Tetragonal NaAgGaBO4 from first principles

This crystal was modelled from Ag2GaBO4 (I-4) by replacing 50% of the Ag by Na in an ordered pattern.

PBEsol: plane-wave DFT (VASP), gave the structure
HSE06: hybrid DFT (VASP), relaxed for itself
MACE-MPA-0: machine-learned potential, relaxed for itself

Computing times, on virtual CPUs of a shared Intel Xeon server
Method | k-points | One run
PBEsol (VASP) | 7×7×7 | 59 s on 1 CPU
r2SCAN (VASP) | 7×7×7 | 2.7 min on 1 CPU
TASK (VASP) | 7×7×7 | 1.8 min on 1 CPU
HSE06 (VASP) | 3×3×3 | 2.5 min on 6 CPUs
HSE03 (VASP) | 3×3×3 | 3.5 min on 4 CPUs
MACE-MPA-0 | n/a | under 1 s on 1 CPU
One run is the wall time to compute the 8-atom cell from scratch, at fixed geometry with those k-points, plus any analysis of its bands, orbitals and charges, which differs between methods. Semilocal runs correct the energies, forces and stresses of HSE06 (VASP) and HSE03 (VASP) for a coarse k-mesh, and a single run's time leaves them out.

The HSE06 k-mesh is coarse, which can put its gap about 0.05 eV off.

The crystal is tetragonal (I-4). Its primitive cell in POSCAR format:
NaAgGaBO4
1.0
-2.4188 2.4188 3.7247
2.4188 -2.4188 3.7247
2.4188 2.4188 -3.7247
B O Ga Na Ag
1 4 1 1 1
Direct
0.75 0.25 0.5
0.4967 0.9247 0.1465
0.0753 0.2218 0.572
0.7782 0.3502 0.8535
0.6498 0.5033 0.428
0.5 0.5 0
0 0 0
0.25 0.75 0.5

Na has 4 O at 2.26 Å; Ga has 4 O at 1.86 Å; Ag has 4 O at 2.38 Å.

Property | Method and value
Band gap (eV) | PBEsol gives 1.28, HSE06 gives 3.09
Formation energy (eV/atom) | PBEsol gives −1.736, HSE06 gives −1.774, MACE-MPA-0 gives −1.796
Volume per atom (Å³) | PBEsol gives 10.90, HSE06 gives 10.98, MACE-MPA-0 gives 11.35
Mean static permittivity | PBEsol gives 9.4
Bulk modulus (GPa) | PBEsol gives 127, MACE-MPA-0 gives 109
Harmonic-mean electron mass (m_e) | PBEsol gives 0.350, HSE06 gives 0.383

In PBEsol the gap is indirect; the valence edge is mainly O p and Ag d; the conduction edge is mainly Ag s and O s.

At 0 K, PBEsol finds no imaginary vibration at the zone centre.